Relaxed structures: V2Pt3

Hydrostatic pressure was applied to V2Pt3. The atoms and the lattice relaxed at each pressure.

V2Pt3 (Immm), relaxed in BEEF-vdW (VASP):
{"group": "Immm", "cell": {"a": 2.739, "b": 3.852, "c": 13.952}, "sites": [["Pt", "2a", 0, 0, 0], ["Pt", "4i", 0, 0, 0.1945], ["V", "4i", 0, 0, 0.3959]]}

V2Pt3 (Immm), at 1.5 GPa, relaxed in r2SCAN (VASP):
{"group": "Immm", "cell": {"a": 2.705, "b": 3.819, "c": 13.795}, "sites": [["Pt", "2a", 0, 0, 0], ["Pt", "4i", 0, 0, 0.1948], ["V", "4i", 0, 0, 0.3956]]}

V2Pt3 (Immm), at 1.5 GPa, relaxed in PBEsol (VASP):
{"group": "Immm", "cell": {"a": 2.689, "b": 3.801, "c": 13.674}, "sites": [["Pt", "2a", 0, 0, 0], ["Pt", "4i", 0, 0, 0.195], ["V", "4i", 0, 0, 0.396]]}

V2Pt3 (Immm), at 1.5 GPa, relaxed in BEEF-vdW (VASP):
{"group": "Immm", "cell": {"a": 2.733, "b": 3.845, "c": 13.917}, "sites": [["Pt", "2a", 0, 0, 0], ["Pt", "4i", 0, 0, 0.1946], ["V", "4i", 0, 0, 0.396]]}

V2Pt3 (Immm), at 3 GPa, relaxed in r2SCAN (VASP):
{"group": "Immm", "cell": {"a": 2.7, "b": 3.813, "c": 13.767}, "sites": [["Pt", "2a", 0, 0, 0], ["Pt", "4i", 0, 0, 0.1948], ["V", "4i", 0, 0, 0.3958]]}

V2Pt3 (Immm), at 3 GPa, relaxed in PBEsol (VASP):
{"group": "Immm", "cell": {"a": 2.684, "b": 3.795, "c": 13.647}, "sites": [["Pt", "2a", 0, 0, 0], ["Pt", "4i", 0, 0, 0.1951], ["V", "4i", 0, 0, 0.3961]]}

V2Pt3 (Immm), at 3 GPa, relaxed in BEEF-vdW (VASP):
{"group": "Immm", "cell": {"a": 2.727, "b": 3.838, "c": 13.884}, "sites": [["Pt", "2a", 0, 0, 0], ["Pt", "4i", 0, 0, 0.1946], ["V", "4i", 0, 0, 0.3962]]}

V2Pt3 (Immm), at 4.5 GPa, relaxed in r2SCAN (VASP):
{"group": "Immm", "cell": {"a": 2.696, "b": 3.807, "c": 13.739}, "sites": [["Pt", "2a", 0, 0, 0], ["Pt", "4i", 0, 0, 0.1949], ["V", "4i", 0, 0, 0.3959]]}

V2Pt3 (Immm), at 4.5 GPa, relaxed in PBEsol (VASP):
{"group": "Immm", "cell": {"a": 2.68, "b": 3.789, "c": 13.621}, "sites": [["Pt", "2a", 0, 0, 0], ["Pt", "4i", 0, 0, 0.1951], ["V", "4i", 0, 0, 0.3962]]}

V2Pt3 (Immm), at 4.5 GPa, relaxed in BEEF-vdW (VASP):
{"group": "Immm", "cell": {"a": 2.721, "b": 3.831, "c": 13.852}, "sites": [["Pt", "2a", 0, 0, 0], ["Pt", "4i", 0, 0, 0.1947], ["V", "4i", 0, 0, 0.3963]]}

V2Pt3 (Immm), at 6 GPa, relaxed in r2SCAN (VASP):
{"group": "Immm", "cell": {"a": 2.691, "b": 3.801, "c": 13.712}, "sites": [["Pt", "2a", 0, 0, 0], ["Pt", "4i", 0, 0, 0.1949], ["V", "4i", 0, 0, 0.396]]}

V2Pt3 (Immm), at 6 GPa, relaxed in PBEsol (VASP):
{"group": "Immm", "cell": {"a": 2.675, "b": 3.783, "c": 13.596}, "sites": [["Pt", "2a", 0, 0, 0], ["Pt", "4i", 0, 0, 0.1951], ["V", "4i", 0, 0, 0.3963]]}

V2Pt3 (Immm), at 6 GPa, relaxed in BEEF-vdW (VASP):
{"group": "Immm", "cell": {"a": 2.716, "b": 3.824, "c": 13.821}, "sites": [["Pt", "2a", 0, 0, 0], ["Pt", "4i", 0, 0, 0.1947], ["V", "4i", 0, 0, 0.3964]]}
